Relaxed structures: La2FeAlO6

In La2FeAlO6, every Fe atom was replaced by V or Ru. Each began in the structure of La2FeAlO6, and the atoms and the lattice relaxed within its symmetry.

La2RuAlO6 (P4/mmm), spin-polarized, unstable to distortion according to a learned potential, relaxed in PBEsol (Quantum ESPRESSO):
{"group": "P4/mmm", "cell": {"a": 3.856, "c": 7.7}, "sites": [["Al", "1b", 0, 0, 0.5], ["La", "2h", 0.5, 0.5, 0.253], ["O", "2e", 0, 0.5, 0.5], ["O", "2f", 0, 0.5, 0], ["O", "2g", 0, 0, 0.2605], ["Ru", "1a", 0, 0, 0]]}
